Relaxed structures: Ba2ZrTiO6

In Ba2ZrTiO6, a fraction x of the Ti atoms was replaced by Nb. Every composition used one cell of 20 atoms with 2 of these sites, and the atoms and the lattice relaxed.

Ba2ZrNbO6 (P4/mmm), relaxed in PBE (Quantum ESPRESSO):
{"group": "P4/mmm", "cell": {"a": 5.911, "c": 4.177}, "sites": [["Ba", "2e", 0, 0.5, 0.5], ["Nb", "1a", 0, 0, 0], ["O", "1b", 0, 0, 0.5], ["O", "1d", 0.5, 0.5, 0.5], ["O", "4j", 0.2449, 0.2449, 0], ["Zr", "1c", 0.5, 0.5, 0]]}
